Relaxed structures: Cs2BiF6

Films of Cs2BiF6 with (10-10) faces were cut to different thicknesses. Each has the bulk's composition, and bare surfaces. Indices refer to the conventional cell of the ordered crystal (P-3m1). The in-plane lattice was held at the bulk's, and all atoms relaxed.

Cs2BiF6 (P-3m1), relaxed in PBEsol:
{"group": "P-3m1", "cell": {"a": 6.473, "c": 5.036}, "sites": [["Bi", "1a", 0, 0, 0], ["Cs", "2d", "1/3", "2/3", 0.2949], ["F", "6i", 0.1614, 0.3227, 0.7721]]}

The (10-10) surface of Cs2BiF6 (P-3m1), 5.6 Å film, relaxed in r2SCAN:
9
Lattice="5.0178 0 0 0 6.5047 0 0 0 16.7372" pbc="T T F"
Cs 1.512 0 6.631
F 1.232 3.252 6.642
F 3.926 1.61 7.492
F 3.926 4.895 7.492
Bi 0 3.252 8.369
F 1.092 1.61 9.246
F 1.092 4.895 9.246
Cs 3.506 0 10.106
F 3.785 3.252 10.095

The (10-10) surface of Cs2BiF6 (P-3m1), 5.6 Å film, relaxed in PBEsol:
9
Lattice="5.0358 0 0 0 6.4731 0 0 0 16.7372" pbc="T T F"
F 1.219 3.237 6.63
Cs 1.514 0 6.664
F 3.939 1.588 7.497
F 3.939 4.885 7.497
Bi 0 3.237 8.369
F 1.097 1.588 9.24
F 1.097 4.885 9.24
Cs 3.522 0 10.073
F 3.817 3.237 10.107

The (10-10) surface of Cs2BiF6 (P-3m1), 11.2 Å film, relaxed in r2SCAN:
18
Lattice="5.0178 0 0 0 6.5047 0 0 0 22.3431" pbc="T T F"
F 1.221 3.252 6.635
Cs 1.53 0 6.689
F 3.943 1.529 7.466
F 3.943 4.976 7.466
Bi 4.936 3.252 8.293
F 1.135 1.763 9.233
F 1.135 4.742 9.233
F 3.863 3.252 10.159
Cs 3.571 0 10.307
Cs 1.447 3.252 12.036
F 1.154 0 12.184
F 3.883 1.489 13.111
F 3.883 5.016 13.111
Bi 0.082 0 14.05
F 1.075 1.723 14.877
F 1.075 4.781 14.877
F 3.797 0 15.709
Cs 3.488 3.252 15.654

The (10-10) surface of Cs2BiF6 (P-3m1), 11.2 Å film, relaxed in PBEsol:
18
Lattice="5.0358 0 0 0 6.4731 0 0 0 22.3431" pbc="T T F"
F 1.213 3.237 6.634
Cs 1.543 0 6.749
F 3.955 1.515 7.485
F 3.955 4.958 7.485
Bi 4.958 3.237 8.305
F 1.132 1.739 9.255
F 1.132 4.734 9.255
F 3.872 3.237 10.167
Cs 3.595 0 10.326
Cs 1.44 3.237 12.018
F 1.164 0 12.176
F 3.904 1.497 13.088
F 3.904 4.976 13.088
Bi 0.078 0 14.038
F 1.081 1.722 14.858
F 1.081 4.752 14.858
Cs 3.493 3.237 15.594
F 3.823 0 15.709

The (10-10) surface of Cs2BiF6 (P-3m1), 16.8 Å film, relaxed in r2SCAN:
27
Lattice="5.0178 0 0 0 6.5047 0 0 0 27.9489" pbc="T T F"
F 1.23 3.252 6.623
Cs 1.533 0 6.668
F 3.949 1.531 7.452
F 3.949 4.974 7.452
Bi 4.946 3.252 8.284
F 1.14 1.758 9.222
F 1.14 4.747 9.222
F 3.864 3.252 10.141
Cs 3.555 0 10.257
Cs 1.466 3.252 12.066
F 1.141 0 12.162
F 3.867 1.56 13.073
F 3.867 4.945 13.073
Bi 0 0 13.974
F 1.151 1.56 14.876
F 1.151 4.945 14.876
F 3.877 0 15.786
Cs 3.552 3.252 15.883
Cs 1.462 0 17.692
F 1.154 3.252 17.807
F 3.878 1.758 18.727
F 3.878 4.747 18.727
Bi 0.072 3.252 19.665
F 1.068 1.531 20.497
F 1.068 4.974 20.497
Cs 3.484 0 21.281
F 3.788 3.252 21.326

The (10-10) surface of Cs2BiF6 (P-3m1), 16.8 Å film, relaxed in PBEsol:
27
Lattice="5.0358 0 0 0 6.4731 0 0 0 27.9489" pbc="T T F"
F 1.218 3.237 6.63
Cs 1.547 0 6.74
F 3.961 1.521 7.486
F 3.961 4.952 7.486
Bi 4.972 3.237 8.31
F 1.142 1.734 9.254
F 1.142 4.739 9.254
F 3.876 3.237 10.159
Cs 3.579 0 10.291
Cs 1.475 3.237 12.077
F 1.146 0 12.158
F 3.887 1.566 13.065
F 3.887 4.907 13.065
Bi 0 0 13.974
F 1.149 1.566 14.884
F 1.149 4.907 14.884
F 3.89 0 15.791
Cs 3.56 3.237 15.872
Cs 1.457 0 17.658
F 1.159 3.237 17.79
F 3.894 1.734 18.695
F 3.894 4.739 18.695
Bi 0.063 3.237 19.639
F 1.075 1.521 20.463
F 1.075 4.952 20.463
Cs 3.488 0 21.209
F 3.818 3.237 21.319

The (10-10) surface of Cs2BiF6 (P-3m1), 22.4 Å film, relaxed in r2SCAN:
36
Lattice="5.0178 0 0 0 6.5047 0 0 0 33.5547" pbc="T T F"
F 1.239 3.252 6.617
Cs 1.54 0 6.661
F 3.958 1.527 7.445
F 3.958 4.978 7.445
Bi 4.951 3.252 8.276
F 1.147 1.759 9.216
F 1.147 4.745 9.216
F 3.873 3.252 10.138
Cs 3.564 0 10.247
Cs 1.469 3.252 12.045
F 1.149 0 12.158
F 3.873 1.557 13.067
F 3.873 4.947 13.067
Bi 0.008 0 13.969
F 1.152 1.564 14.87
F 1.152 4.941 14.87
F 3.874 0 15.769
Cs 3.538 3.252 15.829
Cs 1.48 0 17.726
F 1.143 3.252 17.786
F 3.866 1.688 18.685
F 3.866 4.816 18.685
Bi 5.009 3.252 19.585
F 1.145 1.695 20.488
F 1.145 4.81 20.488
F 3.869 3.252 21.397
Cs 3.548 0 21.509
Cs 1.454 3.252 23.308
F 1.145 0 23.416
F 3.871 1.493 24.339
F 3.871 5.012 24.339
Bi 0.067 0 25.279
F 1.06 1.725 26.11
F 1.06 4.779 26.11
F 3.779 0 26.937
Cs 3.477 3.252 26.894

The (10-10) surface of Cs2BiF6 (P-3m1), 22.4 Å film, relaxed in PBEsol:
36
Lattice="5.0358 0 0 0 6.4731 0 0 0 33.5547" pbc="T T F"
F 1.223 3.237 6.631
Cs 1.552 0 6.742
F 3.967 1.515 7.49
F 3.967 4.958 7.49
Bi 4.975 3.237 8.31
F 1.148 1.735 9.257
F 1.148 4.738 9.257
F 3.887 3.237 10.168
Cs 3.596 0 10.289
Cs 1.485 3.237 12.06
F 1.166 0 12.166
F 3.908 1.561 13.071
F 3.908 4.912 13.071
Bi 0.022 0 13.982
F 1.164 1.568 14.885
F 1.164 4.905 14.885
F 3.901 0 15.782
Cs 3.551 3.237 15.83
Cs 1.485 0 17.724
F 1.134 3.237 17.773
F 3.872 1.669 18.669
F 3.872 4.805 18.669
Bi 5.013 3.237 19.573
F 1.128 1.675 20.484
F 1.128 4.798 20.484
F 3.87 3.237 21.389
Cs 3.55 0 21.495
Cs 1.44 3.237 23.266
F 1.149 0 23.387
F 3.888 1.501 24.298
F 3.888 4.972 24.298
Bi 0.061 0 25.244
F 1.069 1.722 26.065
F 1.069 4.751 26.065
Cs 3.484 3.237 26.813
F 3.813 0 26.924
